Relaxed structures: Al2Se5

One point defect at a time was put into Al2Se5: Al interstitial; Se interstitial. The perfect cell has 35 atoms. Its lattice was held, and the atoms relaxed.

Al2Se5 (C2/m), relaxed in r2SCAN+D4:
{"group": "C2/m", "cell": {"a": 12.86, "b": 3.779, "c": 9.069, "beta": 126.79}, "sites": [["Al", "4i", 0.1273, 0.5, 0.3949], ["Se", "2a", 0, 0, 0], ["Se", "4i", 0.0815, 0.5, 0.8828], ["Se", "4i", 0.1795, 0, 0.5981]]}

A neutral Al interstitial in Al2Se5 (C2/m), 35-atom cell, relaxed in r2SCAN+D3(BJ):
36
Lattice="-5.4483 0 7.176 7.3139 0 7.3242 -6.3811 9.4359 -0.0741" pbc="T T T"
Se -1.593 2.083 0.91
Se -4.515 3.774 2.799
Se -4.515 7.549 2.799
Al -6.962 7.621 2.837
Al -0.464 1.909 2.951
Al -4.918 5.662 4.28
Se -0.837 3.807 4.428
Al 1.598 3.764 4.372
Se -0.837 7.516 4.428
Al -4.871 9.416 4.363
Se -0.915 0.049 4.455
Se -3.66 5.662 6.233
Se -3.61 2.042 6.31
Se 2.881 3.762 6.341
Se -3.61 9.281 6.31
Al 1.79 5.662 7.066
Se -5.268 0.267 7.188
Se -5.36 3.85 7.192
Se -5.36 7.473 7.192
Se 1.113 1.62 7.262
Se -0.409 5.662 7.829
Se -7.107 5.662 8.082
Se -7.041 9.24 8.086
Se -0.785 3.14 8.202
Se -0.785 8.183 8.202
Se -3.467 1.855 10.136
Al -5.902 5.662 10.076
Se -3.455 5.662 10.064
Al -5.912 9.414 10.127
Se 2.914 0.032 10.21
Al 0.352 3.702 10.161
Al -3.851 7.559 11.548
Se -0.051 5.662 11.575
Se 0.018 1.838 11.705
Al 2.443 1.907 11.687
Se -2.567 7.561 13.517

A neutral Al interstitial in Al2Se5 (C2/m), 35-atom cell, relaxed in rVV10:
36
Lattice="-5.4312 0 7.3089 7.2731 0 7.4464 -6.3522 9.617 -0.0687" pbc="T T T"
Se -1.624 2.089 0.923
Se -4.465 3.842 2.839
Se -4.465 7.698 2.839
Al -6.956 7.775 2.9
Al -0.514 1.949 3.019
Al -4.859 5.77 4.344
Al 1.601 3.837 4.448
Al -4.815 9.602 4.43
Se -0.929 0.048 4.55
Se -0.874 3.878 4.524
Se -0.874 7.662 4.524
Se -9.79 7.725 6.311
Se -3.554 2.067 6.421
Se 2.914 3.815 6.448
Se -3.624 5.77 6.357
Se -3.554 9.474 6.421
Al 1.854 5.77 7.217
Se -5.241 0.253 7.322
Se -5.35 3.919 7.326
Se -5.35 7.622 7.326
Se 1.111 1.671 7.391
Se -0.402 5.77 7.924
Se -7.14 5.77 8.237
Se -7.055 9.452 8.232
Se -0.838 3.21 8.352
Se -0.838 8.331 8.352
Se -3.455 5.77 10.244
Se -3.459 1.901 10.306
Al 0.317 3.766 10.347
Al -5.943 5.77 10.276
Al -5.945 9.591 10.328
Se 2.893 0.023 10.375
Se -0.074 5.77 11.777
Al -3.83 7.703 11.757
Se -0.008 1.875 11.928
Al 2.458 1.939 11.877

A neutral Al interstitial in Al2Se5 (C2/m), 35-atom cell, relaxed in r2SCAN+D4:
36
Lattice="-5.5025 0 7.2091 7.3568 0 7.3353 -6.4296 9.4482 -0.0631" pbc="T T T"
Se -1.589 2.089 0.917
Se -4.569 3.78 2.823
Se -4.569 7.558 2.823
Al -7.017 7.632 2.857
Al -0.462 1.912 2.96
Al -4.973 5.669 4.305
Se -0.837 3.812 4.436
Al 1.599 3.77 4.383
Se -0.837 7.525 4.436
Al -4.921 9.427 4.386
Se -0.918 0.051 4.464
Se -3.666 2.042 6.339
Se -3.712 5.669 6.258
Se -3.666 9.296 6.339
Se 2.876 3.77 6.358
Al 1.775 5.669 7.077
Se -5.326 0.269 7.225
Se -5.411 3.856 7.225
Se -5.411 7.482 7.225
Se 1.104 1.621 7.288
Se -0.42 5.669 7.856
Se -7.157 5.669 8.12
Se -7.091 9.249 8.126
Se -0.796 3.143 8.232
Se -0.796 8.195 8.232
Al -5.956 5.669 10.117
Se -3.507 5.669 10.109
Se 2.912 0.032 10.245
Se -3.518 1.858 10.182
Al 0.34 3.706 10.192
Al -5.965 9.426 10.169
Se -0.066 5.669 11.606
Al -3.903 7.568 11.592
Se 0.009 1.838 11.736
Al 2.436 1.91 11.721
Se -2.627 7.568 13.567

A neutral Se interstitial in Al2Se5 (C2/m), 35-atom cell, relaxed in r2SCAN+D3(BJ):
36
Lattice="-5.4483 0 7.176 7.3139 0 7.3242 -6.3811 9.4359 -0.0741" pbc="T T T"
Se -3.272 5.662 0.526
Se -1.731 2.148 0.814
Al -0.618 1.909 2.825
Al -6.974 7.545 2.833
Se -4.548 3.729 2.898
Se -4.548 7.594 2.898
Se -1.077 0.035 4.314
Al -4.92 5.662 4.35
Al 1.364 0.039 4.393
Se -1.053 3.707 4.443
Al 1.404 3.706 4.425
Se -1.053 7.616 4.443
Se -3.579 5.662 6.242
Se 2.679 0.208 6.328
Se -3.702 1.679 6.254
Se 2.502 3.635 6.465
Se 0.939 1.843 7.126
Se -5.255 3.651 7.137
Se -5.255 7.672 7.137
Se 0.586 5.662 7.422
Se -7.179 9.176 7.99
Se -6.53 5.662 8.083
Se -0.883 3.787 8.155
Se -0.883 7.536 8.155
Al -6.066 9.415 10.001
Se -3.624 1.892 10.054
Se -3.624 9.431 10.054
Al 0.34 3.778 10.157
Se -3.566 5.662 10.235
Al -5.983 5.662 10.378
Al 2.296 1.848 11.644
Se -0.144 1.852 11.564
Se -0.061 5.662 11.637
Al -4.045 7.617 11.601
Se -2.946 7.688 13.641
Se 1.872 0.045 14.376

A neutral Se interstitial in Al2Se5 (C2/m), 35-atom cell, relaxed in rVV10:
36
Lattice="-5.4312 0 7.3089 7.2731 0 7.4464 -6.3522 9.617 -0.0687" pbc="T T T"
Se -3.279 5.77 0.608
Se -1.77 2.178 0.819
Al -0.656 1.943 2.875
Al -6.981 7.7 2.91
Se -4.513 3.792 2.958
Se -4.513 7.749 2.958
Se -1.101 0.046 4.41
Al -4.866 5.77 4.429
Al 1.389 0.05 4.477
Se -1.075 3.79 4.506
Al 1.421 3.779 4.472
Se -1.075 7.75 4.506
Se 2.696 0.267 6.446
Se -3.656 1.656 6.377
Se -3.497 5.77 6.351
Se 2.476 3.722 6.585
Se -5.159 3.671 7.232
Se -5.159 7.869 7.232
Se 0.785 1.931 7.344
Se 0.785 9.609 7.344
Se 0.692 5.77 7.448
Se -7.201 9.363 8.128
Se -6.447 5.77 8.21
Se -0.93 3.846 8.302
Se -0.93 7.695 8.302
Se -3.606 1.925 10.215
Al -6.088 9.598 10.184
Se -3.606 9.616 10.215
Al 0.293 3.84 10.356
Se -3.505 5.77 10.405
Al -5.974 5.77 10.539
Se -0.18 1.877 11.788
Al -4.011 7.761 11.781
Al 2.31 1.874 11.855
Se -0.089 5.77 11.865
Se -2.955 7.818 13.894

A neutral Se interstitial in Al2Se5 (C2/m), 35-atom cell, relaxed in r2SCAN+D4:
36
Lattice="-5.5025 0 7.2091 7.3568 0 7.3353 -6.4296 9.4482 -0.0631" pbc="T T T"
Se -3.299 5.669 0.541
Se -1.729 2.146 0.823
Al -0.621 1.914 2.838
Se -4.603 3.736 2.917
Al -7.03 7.554 2.857
Se -4.603 7.602 2.917
Se -1.081 0.037 4.326
Al 1.36 0.038 4.4
Al 1.405 3.712 4.441
Al -4.973 5.669 4.373
Se -1.055 3.715 4.455
Se -1.055 7.623 4.455
Se 2.68 0.19 6.337
Se -3.75 1.7 6.274
Se -3.641 5.669 6.27
Se 2.516 3.638 6.474
Se 0.972 1.835 7.124
Se -5.327 3.664 7.178
Se -5.327 7.674 7.178
Se 0.547 5.669 7.468
Se -7.232 9.192 8.032
Se -6.61 5.669 8.124
Se -0.896 3.793 8.19
Se -0.896 7.545 8.19
Al -6.124 9.424 10.047
Se -3.681 1.896 10.1
Se -3.681 9.442 10.1
Al 0.327 3.784 10.193
Se -3.625 5.669 10.278
Al -6.04 5.669 10.419
Se -0.154 1.853 11.598
Al -4.098 7.626 11.65
Al 2.287 1.851 11.672
Se -0.073 5.669 11.673
Se -2.987 7.7 13.683
Se 1.899 0.054 14.396
